Relaxed structures: BaTiO3

In BaTiO3, one Ti atom in 6 (site 1 of 2) was replaced by Cr, Cu or Ru. All runs used one cell of 30 atoms, in which the atoms and the lattice relaxed.

Cr substituting for Ti (site 1 of 2) in BaTiO3 (P63/mmc), 1 in 6, spin-polarized, relaxed in r2SCAN (VASP):
{"group": "P-3m1", "cell": {"a": 5.711, "c": 13.91}, "sites": [["Ba", "2c", 0, 0, 0.2477], ["Ba", "2d", "1/3", "2/3", 0.0954], ["Ba", "2d", "1/3", "2/3", 0.4024], ["Cr", "1a", 0, 0, 0], ["O", "6i", 0.0349, 0.5175, 0.7515], ["O", "6i", 0.1638, 0.3276, 0.9212], ["O", "6i", 0.1653, 0.3305, 0.5811], ["Ti", "1b", 0, 0, 0.5], ["Ti", "2d", "1/3", "2/3", 0.6545], ["Ti", "2d", "1/3", "2/3", 0.8483]]}

Cr substituting for Ti (site 1 of 2) in BaTiO3 (P63/mmc), 1 in 6, spin-polarized, relaxed in PBEsol (VASP):
{"group": "P-3m1", "cell": {"a": 5.666, "c": 13.811}, "sites": [["Ba", "2c", 0, 0, 0.2476], ["Ba", "2d", "1/3", "2/3", 0.0957], ["Ba", "2d", "1/3", "2/3", 0.4021], ["Cr", "1a", 0, 0, 0], ["O", "6i", 0.0322, 0.5161, 0.7519], ["O", "6i", 0.1631, 0.3262, 0.9217], ["O", "6i", 0.1652, 0.3304, 0.5813], ["Ti", "1b", 0, 0, 0.5], ["Ti", "2d", "1/3", "2/3", 0.655], ["Ti", "2d", "1/3", "2/3", 0.8488]]}

Cu substituting for Ti (site 1 of 2) in BaTiO3 (P63/mmc), 1 in 6, spin-polarized, relaxed in r2SCAN (VASP):
{"group": "P-3m1", "cell": {"a": 5.726, "c": 13.977}, "sites": [["Ba", "2c", 0, 0, 0.2452], ["Ba", "2d", "1/3", "2/3", 0.0925], ["Ba", "2d", "1/3", "2/3", 0.4035], ["Cu", "1a", 0, 0, 0], ["O", "6i", 0.0354, 0.5177, 0.7488], ["O", "6i", 0.1653, 0.3307, 0.5803], ["O", "6i", 0.1674, 0.3349, 0.9179], ["Ti", "1b", 0, 0, 0.5], ["Ti", "2d", "1/3", "2/3", 0.6534], ["Ti", "2d", "1/3", "2/3", 0.8508]]}

Cu substituting for Ti (site 1 of 2) in BaTiO3 (P63/mmc), 1 in 6, spin-polarized, relaxed in PBEsol (VASP):
{"group": "P-3m1", "cell": {"a": 5.681, "c": 13.857}, "sites": [["Ba", "2c", 0, 0, 0.2446], ["Ba", "2d", "1/3", "2/3", 0.0917], ["Ba", "2d", "1/3", "2/3", 0.4024], ["Cu", "1a", 0, 0, 0], ["O", "6i", 0.033, 0.5165, 0.7498], ["O", "6i", 0.1654, 0.3307, 0.5806], ["O", "6i", 0.1666, 0.3333, 0.9185], ["Ti", "1b", 0, 0, 0.5], ["Ti", "2d", "1/3", "2/3", 0.6533], ["Ti", "2d", "1/3", "2/3", 0.849]]}

Ru substituting for Ti (site 1 of 2) in BaTiO3 (P63/mmc), 1 in 6, spin-polarized, relaxed in r2SCAN (VASP):
{"group": "P-3m1", "cell": {"a": 5.739, "c": 13.947}, "sites": [["Ba", "2c", 0, 0, 0.2489], ["Ba", "2d", "1/3", "2/3", 0.0966], ["Ba", "2d", "1/3", "2/3", 0.4025], ["O", "6i", 0.0354, 0.5177, 0.7501], ["O", "6i", 0.1652, 0.3303, 0.5807], ["O", "6i", 0.1669, 0.3337, 0.9197], ["Ru", "1a", 0, 0, 0], ["Ti", "1b", 0, 0, 0.5], ["Ti", "2d", "1/3", "2/3", 0.6533], ["Ti", "2d", "1/3", "2/3", 0.8462]]}

Ru substituting for Ti (site 1 of 2) in BaTiO3 (P63/mmc), 1 in 6, spin-polarized, relaxed in PBEsol (VASP):
{"group": "P-3m1", "cell": {"a": 5.691, "c": 13.867}, "sites": [["Ba", "2c", 0, 0, 0.2494], ["Ba", "2d", "1/3", "2/3", 0.097], ["Ba", "2d", "1/3", "2/3", 0.4023], ["O", "6i", 0.0325, 0.5162, 0.7501], ["O", "6i", 0.1651, 0.3302, 0.5808], ["O", "6i", 0.1663, 0.3326, 0.9196], ["Ru", "1a", 0, 0, 0], ["Ti", "1b", 0, 0, 0.5], ["Ti", "2d", "1/3", "2/3", 0.6537], ["Ti", "2d", "1/3", "2/3", 0.8463]]}
